Tetragonal Ga4PN2Sb from first principles

This crystal was modelled from In4PAs2Sb (I-42m; itself made from In2PAs by substitution) by replacing In by Ga, then replacing As by N.

The geometry is from PBEsol (VASP, 520 eV cutoff) under symmetry constraints. Values from the machine-learned potential PET-OMAD-S and r2SCAN (VASP) follow a separate relaxation.

Computing times, on virtual CPUs of a shared server
Method | k-points | One run
PBEsol (VASP) | 9×9×9 | 2.9 min on 2 CPUs
r2SCAN (VASP) | 9×9×9 | 2.4 min on 12 CPUs
PET-OMAD-S | n/a | under 1 s on 1 CPU
One run is the wall time to compute the 8-atom cell from scratch, at fixed geometry with those k-points, plus any analysis of its bands, orbitals and charges, which differs between methods.

The formation energy's elemental references include orthorhombic P. The hardness isn't simulated, but is estimated as 0.151 times the shear modulus, by Teter's empirical rule. In tests on known covalent crystals, that was typically within 20% of the measured hardness, and at times 50% off. It leaves out the hardening of real samples by alloying, dopants and other defects.

The crystal is tetragonal (I-42m). Its primitive cell in POSCAR format:
Ga4PN2Sb
1.0
-2.5623 2.5623 5.1708
2.5623 -2.5623 5.1708
2.5623 2.5623 -5.1708
P N Ga Sb
1 2 4 1
Direct
0.5 0.5 0
0.75 0.25 0.5
0.25 0.75 0.5
0.8882 0.4221 0
0.1118 0.1118 0.5338
0.4221 0.8882 0
0.5779 0.5779 0.4662
0 0 0

At 0 K, local-orbital PBE+D3(BJ) in the program CP2K finds no imaginary vibration at the zone centre.

Method | Formation energy (eV/atom) | Volume per atom (Å³) | Bulk modulus (GPa) | Vickers hardness estimate (GPa)
PBEsol | −0.035 | 16.97 | n/a | n/a
PET-OMAD-S | −0.073 | 16.92 | 98 | 7.6
r2SCAN | n/a | 17.16 | n/a | n/a

It has no band gap in PBEsol, and the states at the Fermi level are mainly Sb p, Ga p and P p. Local-orbital PBE+D3(BJ) in the program CP2K disagrees on the Vickers hardness estimate, giving 5.3 GPa.